Monoclinic V2OF4 from first principles

The starting structure is a calculated one from the Alexandria database (agm005280534).

Structure relaxed by r2SCAN in our DFT code. Also run on that structure: the hybrid HSE06 (VASP). Relaxed separately: PBEsol (our DFT code).

Computing times, on virtual CPUs of a shared AMD EPYC server
Method | k-points | One run
r2SCAN (our DFT code) | 5×5×5 | 2.2 min on 1 CPU
PBEsol (our DFT code) | 5×5×5 | 58 s on 1 CPU
r2SCAN+rVV10 (our DFT code) | 5×5×5 | 83 s on 1 CPU
HSE06 (VASP) | 3×3×3 | not given
HISS (our DFT code) | 5×5×5 | 50 s on 12 CPUs
PBEsol+DMFT (w2dynamics) | 8×6×8 | not given
One run is the wall time to compute the 14-atom cell from scratch, at fixed geometry with those k-points, plus any analysis of its bands, orbitals and charges, which differs between methods. Semilocal runs correct the energies, forces and stresses of HISS (our DFT code) for a coarse k-mesh, and a single run's time leaves them out. DMFT's k-points and times are for primitive cells, which can have fewer atoms, and one run covers its bands and all the iterations of its loop.

Bulk V2OF4 was computed with parallel spins. At its relaxed geometry under PBEsol, the lower of two antiparallel starts ends about 320 meV per magnetic atom higher, and no other order was tried.

The crystal is monoclinic (C2/c). Its primitive cell in fractional coordinates:
a, b, c = 6.751, 6.751, 5.526 Å; α, β, γ = 103.3°, 103.3°, 41.86°
O 0.8576 0.1424 0.75
O 0.1424 0.8576 0.25
F 0.7024 0.5262 0.4525
F 0.2976 0.4738 0.5475
F 0.4738 0.2976 0.0475
F 0.5262 0.7024 0.9525
F 0.1164 0.287 0.131
F 0.8836 0.713 0.869
F 0.713 0.8836 0.369
F 0.287 0.1164 0.631
V 0.8922 0.3794 0.7821
V 0.1078 0.6206 0.2179
V 0.6206 0.1078 0.7179
V 0.3794 0.8922 0.2821

Band gap (eV): r2SCAN gives 0.98, HSE06 gives 2.75, PBEsol gives 0.62
Formation energy (eV/atom): r2SCAN gives −3.102, PBEsol gives −2.669
Spin moment per atom (μB): r2SCAN gives 0.57, HSE06 gives 0.57, PBEsol gives 0.57
Volume per atom (Å³): r2SCAN gives 11.63, PBEsol gives 11.56
Bulk modulus (GPa): r2SCAN gives 86, PBEsol gives 82

In r2SCAN the valence edge is mainly V d; the conduction edge is mainly V d. The hybrid HISS in our DFT code disagrees on the band gap, giving 3.99 eV. The machine-learned potential PET-OMat-S disagrees on the volume per atom, giving 12.52 Å³. Dynamical mean-field theory (PBEsol+DMFT in w2dynamics; U = 5.8 eV and J = 0.64 eV on V d; a static U of 12 eV on F p and 8 eV on O p) describes the paramagnet at 600 K. Such results depend on U and J, and some true Mott insulators stay metals. The paramagnet is a bad metal, in which d electrons of V scatter too strongly to form quasiparticles, so it has no mass enhancement. It has unscreened d moments of up to 1.9 μB.

At 0 K, PBEsol finds no imaginary vibration at the zone centre.